Relaxed structures: ZrS2

A uniaxial stress strained a sheet of ZrS2 in its plane, at right angles to a shortest lattice vector. Positive strain is tensile. The atoms and the rest of the lattice relaxed, so that the only stress is the imposed one.

A sheet of ZrS2, relaxed in PBEsol (VASP):
3
Lattice="0 3.6337 0 -3.1468 -1.8168 0 0 0 15.9219" pbc="T T F"
S -2.098 0 6.512
Zr 0 0 7.961
S -1.049 1.817 9.41

A sheet of ZrS2, relaxed in revPBE (ABINIT):
3
Lattice="0 3.7117 0 -3.2145 -1.8559 0 0 0 15.9219" pbc="T T F"
S -2.143 0 6.512
Zr 0 0 7.961
S -1.071 1.856 9.41

A sheet of ZrS2, +1.2% uniaxial strain in its plane, at right angles to a shortest lattice vector, relaxed in PBEsol (VASP):
3
Lattice="0 3.6257 0 -3.1846 -1.8128 0 0 0 15.9219" pbc="T T F"
S -2.116 0 6.52
Zr 0 0 7.961
S -1.068 1.813 9.402

A sheet of ZrS2, +1.2% uniaxial strain in its plane, at right angles to a shortest lattice vector, relaxed in LDA (SIESTA):
3
Lattice="0 3.597 0 -3.159 -1.7985 0 0 0 15.9219" pbc="T T F"
S -2.099 0 6.521
Zr 0 0 7.961
S -1.06 1.798 9.4

A sheet of ZrS2, +2.4% uniaxial strain in its plane, at right angles to a shortest lattice vector, relaxed in PBEsol (VASP):
3
Lattice="0 3.6187 0 -3.2224 -1.8093 0 0 0 15.9219" pbc="T T F"
S -2.135 0 6.529
Zr 0 0 7.961
S -1.087 1.809 9.393

A sheet of ZrS2, +2.4% uniaxial strain in its plane, at right angles to a shortest lattice vector, relaxed in LDA (SIESTA):
3
Lattice="0 3.5901 0 -3.1965 -1.795 0 0 0 15.9219" pbc="T T F"
S -2.117 0 6.53
Zr 0 0 7.961
S -1.079 1.795 9.392

A sheet of ZrS2, +4.8% uniaxial strain in its plane, at right angles to a shortest lattice vector, relaxed in PBEsol (VASP):
3
Lattice="0 3.6068 0 -3.2979 -1.8034 0 0 0 15.9219" pbc="T T F"
S -2.175 0 6.547
Zr 0 0 7.961
S -1.123 1.803 9.375

A sheet of ZrS2, +4.8% uniaxial strain in its plane, at right angles to a shortest lattice vector, relaxed in revPBE (ABINIT):
3
Lattice="0 3.6838 0 -3.3688 -1.8419 0 0 0 15.9219" pbc="T T F"
S -2.227 0 6.547
Zr 0 0 7.961
S -1.142 1.842 9.375

A sheet of ZrS2, +4.8% uniaxial strain in its plane, at right angles to a shortest lattice vector, relaxed in r2SCAN (GPAW):
3
Lattice="0 3.6604 0 -3.3474 -1.8302 0 0 0 15.9219" pbc="T T F"
S -2.212 0 6.56
Zr 0 0 7.961
S -1.136 1.83 9.362

A sheet of ZrS2, +4.8% uniaxial strain in its plane, at right angles to a shortest lattice vector, relaxed in LDA (SIESTA):
3
Lattice="0 3.5779 0 -3.2714 -1.789 0 0 0 15.9219" pbc="T T F"
S -2.156 0 6.548
Zr 0 0 7.961
S -1.115 1.789 9.374

A sheet of ZrS2, +4.8% uniaxial strain in its plane, at right angles to a shortest lattice vector, other dimensions held, relaxed in PBEsol (VASP):
3
Lattice="0 3.6337 0 -3.2979 -1.8168 0 0 0 15.9219" pbc="T T F"
S -2.179 0 6.554
Zr 0 0 7.961
S -1.119 1.817 9.368

A sheet of ZrS2, +4.8% uniaxial strain in its plane, at right angles to a shortest lattice vector, other dimensions held, relaxed in LDA (SIESTA):
3
Lattice="0 3.6045 0 -3.2714 -1.8022 0 0 0 15.9219" pbc="T T F"
S -2.16 0 6.554
Zr 0 0 7.961
S -1.111 1.802 9.368
